Relaxed structures: Cd3SeTe2

In Cd3SeTe2, every Cd atom was replaced by Mg or Zn. Each began in the structure of Cd3SeTe2, and the atoms and the lattice relaxed within its symmetry.

Cd3SeTe2 (C2/m), unstable to distortion according to a learned potential, relaxed in r2SCAN (VASP):
{"group": "C2/m", "cell": {"a": 21.921, "b": 4.183, "c": 7.339, "beta": 109.34}, "sites": [["Cd", "4i", 0.0864, 0, 0.2559], ["Cd", "4i", 0.0875, 0.5, 0.7528], ["Cd", "4i", 0.2459, 0, 0.7205], ["Se", "4i", 0.1673, 0.5, 0.504], ["Te", "2b", 0, 0.5, 0], ["Te", "2c", 0, 0, 0.5], ["Te", "4i", 0.1701, 0, 0.0138]]}

Cd3SeTe2 (C2/m), unstable to distortion according to a learned potential, relaxed in PBEsol (VASP):
{"group": "C2/m", "cell": {"a": 21.689, "b": 4.113, "c": 7.253, "beta": 109.06}, "sites": [["Cd", "4i", 0.0869, 0, 0.2568], ["Cd", "4i", 0.0876, 0.5, 0.7527], ["Cd", "4i", 0.2455, 0, 0.7202], ["Se", "4i", 0.1667, 0.5, 0.5011], ["Te", "2b", 0, 0.5, 0], ["Te", "2c", 0, 0, 0.5], ["Te", "4i", 0.1707, 0, 0.0119]]}

Cd3SeTe2 (C2/m), unstable to distortion according to a learned potential, relaxed in LDA (CP2K):
{"group": "C2/m", "cell": {"a": 21.525, "b": 4.104, "c": 7.203, "beta": 109.12}, "sites": [["Cd", "4i", 0.0869, 0, 0.2571], ["Cd", "4i", 0.0877, 0.5, 0.752], ["Cd", "4i", 0.2456, 0, 0.7205], ["Se", "4i", 0.1668, 0.5, 0.5014], ["Te", "2b", 0, 0.5, 0], ["Te", "2c", 0, 0, 0.5], ["Te", "4i", 0.1706, 0, 0.0119]]}

Mg3SeTe2 (C2/m), relaxed in PBEsol (VASP):
{"group": "C2/m", "cell": {"a": 21.145, "b": 4.073, "c": 7.058, "beta": 109.43}, "sites": [["Mg", "4i", 0.0867, 0, 0.255], ["Mg", "4i", 0.0873, 0.5, 0.7511], ["Mg", "4i", 0.246, 0, 0.7202], ["Se", "4i", 0.1672, 0.5, 0.4974], ["Te", "2b", 0, 0.5, 0], ["Te", "2c", 0, 0, 0.5], ["Te", "4i", 0.1705, 0, 0.0062]]}

Mg3SeTe2 (C2/m), relaxed in LDA (CP2K):
{"group": "C2/m", "cell": {"a": 21.163, "b": 4.076, "c": 7.066, "beta": 109.42}, "sites": [["Mg", "4i", 0.0867, 0, 0.256], ["Mg", "4i", 0.087, 0.5, 0.7517], ["Mg", "4i", 0.2464, 0, 0.7213], ["Se", "4i", 0.1674, 0.5, 0.4981], ["Te", "2b", 0, 0.5, 0], ["Te", "2c", 0, 0, 0.5], ["Te", "4i", 0.1702, 0, 0.006]]}

Zn3SeTe2 (C2/m), unstable to distortion according to a learned potential, relaxed in PBEsol (VASP):
{"group": "C2/m", "cell": {"a": 20.316, "b": 3.846, "c": 6.904, "beta": 108.63}, "sites": [["Se", "4i", 0.1668, 0.5, 0.5142], ["Te", "2b", 0, 0.5, 0], ["Te", "2c", 0, 0, 0.5], ["Te", "4i", 0.1707, 0, 0.0267], ["Zn", "4i", 0.0867, 0, 0.2602], ["Zn", "4i", 0.0889, 0.5, 0.7551], ["Zn", "4i", 0.2453, 0, 0.7116]]}

Zn3SeTe2 (C2/m), unstable to distortion according to a learned potential, relaxed in LDA (CP2K):
{"group": "C2/m", "cell": {"a": 20.207, "b": 3.833, "c": 6.84, "beta": 108.73}, "sites": [["Se", "4i", 0.1671, 0.5, 0.5123], ["Te", "2b", 0, 0.5, 0], ["Te", "2c", 0, 0, 0.5], ["Te", "4i", 0.1704, 0, 0.0239], ["Zn", "4i", 0.087, 0, 0.2601], ["Zn", "4i", 0.0889, 0.5, 0.7535], ["Zn", "4i", 0.2453, 0, 0.7125]]}
